Relaxed structures: Mg2SnO4

In Mg2SnO4, every O atom was replaced by S or Se. Each began in the structure of Mg2SnO4, and the atoms and the lattice relaxed within its symmetry.

Mg2SnO4 (Fd-3m), relaxed in r2SCAN (VASP):
{"group": "Fd-3m", "origin": 2, "cell": {"a": 8.567}, "sites": [["Mg", "16c", 0, 0, 0], ["O", "32e", 0.0079, 0.0079, 0.2421], ["Sn", "8b", 0.125, 0.125, 0.625]]}

Mg2SnO4 (Fd-3m), relaxed in LAK (VASP):
{"group": "Fd-3m", "origin": 2, "cell": {"a": 8.602}, "sites": [["Mg", "16c", 0, 0, 0], ["O", "32e", 0.0081, 0.0081, 0.2419], ["Sn", "8b", 0.125, 0.125, 0.625]]}

Mg2SnS4 (Fd-3m), relaxed in PBEsol (VASP):
{"group": "Fd-3m", "origin": 2, "cell": {"a": 10.547}, "sites": [["Mg", "16c", 0, 0, 0], ["S", "32e", 0.0077, 0.0077, 0.2423], ["Sn", "8b", 0.125, 0.125, 0.625]]}

Mg2SnS4 (Fd-3m), relaxed in LAK (VASP):
{"group": "Fd-3m", "origin": 2, "cell": {"a": 10.633}, "sites": [["Mg", "16c", 0, 0, 0], ["S", "32e", 0.0073, 0.0073, 0.2427], ["Sn", "8b", 0.125, 0.125, 0.625]]}

Mg2SnSe4 (Fd-3m), relaxed in PBEsol (VASP):
{"group": "Fd-3m", "origin": 2, "cell": {"a": 11.12}, "sites": [["Mg", "16c", 0, 0, 0], ["Se", "32e", 0.0088, 0.0088, 0.2412], ["Sn", "8b", 0.125, 0.125, 0.625]]}

Mg2SnSe4 (Fd-3m), relaxed in LAK (VASP):
{"group": "Fd-3m", "origin": 2, "cell": {"a": 11.246}, "sites": [["Mg", "16c", 0, 0, 0], ["Se", "32e", 0.0083, 0.0083, 0.2417], ["Sn", "8b", 0.125, 0.125, 0.625]]}
